Relaxed structures: CaHfH6

In CaHfH6, every Ca atom was replaced by Ba or Pb. Each began in the structure of CaHfH6, and the atoms and the lattice relaxed within its symmetry.

PbHfH6 (C2/m), held on the lattice of CaHfH6, relaxed in LDA (GPAW):
{"group": "C2/m", "cell": {"a": 6.419, "b": 3.235, "c": 6.41, "beta": 116.9}, "sites": [["H", "4i", 0.0942, 0.5, 0.8378], ["H", "4i", 0.1539, 0, 0.4006], ["H", "4i", 0.1654, 0, 0.6984], ["Hf", "2d", 0, 0.5, 0.5], ["Pb", "2a", 0, 0, 0]]}
